Crystal record: Na2LiCoH6 (Fm-3m)

The starting structure is a calculated one from the Alexandria database (agm002216113).

We optimised the atoms and lattice with plane-wave HSE06 in VASP, keeping the symmetry. For comparison we relaxed it with r2SCAN (VASP), the machine-learned potential SevenNet-l3i5 and PBEsol (VASP).

Computing times, on virtual CPUs of a shared AMD EPYC server
Method | k-points | One run
HSE06 (VASP) | 3×3×3 | 3.5 min on 1 CPU
PBEsol (VASP) | 6×6×6 | 27 s on 1 CPU
r2SCAN (VASP) | 6×6×6 | 2 min on 1 CPU
SevenNet-l3i5 | n/a | under 1 s on 1 CPU
One run is the wall time to compute the 10-atom cell from scratch, at fixed geometry with those k-points, plus any analysis of its bands, orbitals and charges, which differs between methods. Semilocal runs correct the energies, forces and stresses of HSE06 (VASP) for a coarse k-mesh, and a single run's time leaves them out.

The properties listed below are for a state with no moment on Co. The HSE06 k-mesh is coarse, which can put its gap about 0.05 eV off.

The crystal is cubic (Fm-3m). Its primitive cell in extended XYZ format, in Å:
10
Lattice="0 3.5005 3.5005 3.5005 0 3.5005 3.5005 3.5005 0" pbc="T T T"
H 1.952 3.5 3.5
H 5.049 3.5 3.5
H 3.5 1.952 3.5
H 3.5 5.049 3.5
H 3.5 3.5 1.952
H 3.5 3.5 5.049
Li 0 0 0
Na 1.75 1.75 1.75
Na 5.251 5.251 5.251
Co 3.5 3.5 3.5

Li has 6 H at 1.95 Å; Co has 6 H at 1.55 Å.

Band gap (eV): HSE06 gives 4.60, r2SCAN gives 2.53, PBEsol gives 1.80
Formation energy (eV/atom): HSE06 gives −0.326, r2SCAN gives −0.347, SevenNet-l3i5 gives −0.232, PBEsol gives −0.311
Volume per atom (Å³): HSE06 gives 8.58, r2SCAN gives 8.46, SevenNet-l3i5 gives 8.75, PBEsol gives 8.48
Mean static permittivity: PBEsol gives 10.9
Bulk modulus (GPa): SevenNet-l3i5 gives 60, PBEsol gives 44
Harmonic-mean electron mass (m_e): r2SCAN gives 0.933, PBEsol gives 0.858
Mean electronic permittivity: PBEsol gives 4.26
Shear modulus (GPa): SevenNet-l3i5 gives 36, PBEsol gives 37

In HSE06 the gap is direct.

At 0 K, PBEsol finds no imaginary vibration at the zone centre.